Trigonal RbNaCdF6 from first principles

This crystal was derived from CsNaHgF6 (P312) by replacing Cs by Rb, then replacing Hg by Cd.

We optimised the atoms and lattice with plane-wave r2SCAN in our DFT code, keeping the symmetry. For comparison we relaxed it with the hybrid HSE06 (our DFT code) and PBEsol (our DFT code).

Computing times, on virtual CPUs of a shared AMD EPYC server
Method | k-points | One run
r2SCAN (our DFT code) | 6×6×6 | 52 s on 1 CPU
PBEsol (our DFT code) | 6×6×6 | 28 s on 1 CPU
r2SCAN+SOC (our DFT code) | 6×6×6 | 83 s on 1 CPU
HSE06 (our DFT code) | 6×6×6 | 78 s on 4 CPUs
One run is the wall time to compute the 9-atom cell from scratch, at fixed geometry with those k-points, plus any analysis of its bands, orbitals and charges, which differs between methods.

HSE06 tends to make a metal's bands too wide and its moments too large, so a GGA is often nearer to measurement. The density of states is a broadened average over interpolated bands, and can be 20% or more from the value at the Fermi level itself. A review of the runs doubts the band gap, density of states and formation energy, as a missing or small moment may come from starting with too little spin, or none.

The crystal is trigonal (P312). Its primitive cell in POSCAR format:
RbNaCdF6
1.0
5.7988 0 0
-2.8994 5.0219 0
0 0 5.8717
F Na Rb Cd
6 1 1 1
Direct
0.3858 0.03 0.6966
0.97 0.3559 0.6966
0.6441 0.6142 0.6966
0.97 0.6142 0.3034
0.6441 0.03 0.3034
0.3858 0.3559 0.3034
0.3333 0.6667 0.5
0 0 0
0.6667 0.3333 0.5

At 0 K, r2SCAN finds no imaginary vibration at the zone centre, though local-orbital LDA in the program SIESTA finds a vibration that is very soft or unstable.

Property | Method and value
Formation energy (eV/atom) | r2SCAN gives −2.027, HSE06 gives −1.758, PBEsol gives −1.865
Volume per atom (Å³) | r2SCAN gives 19.00, HSE06 gives 19.57, PBEsol gives 19.05
Bulk modulus (GPa) | PBEsol gives 20
Density of states at E_F (states/eV per atom) | r2SCAN gives 1.22, HSE06 gives 1.18, PBEsol gives 1.22
Shear modulus (GPa) | PBEsol gives 7
Debye temperature from elasticity (K) | PBEsol gives 187

It has no band gap in r2SCAN, and the states at the Fermi level are mainly F p. It has none in HSE06 either. Local-orbital LDA in the program SIESTA disagrees on the volume per atom, giving 16.98 Å³.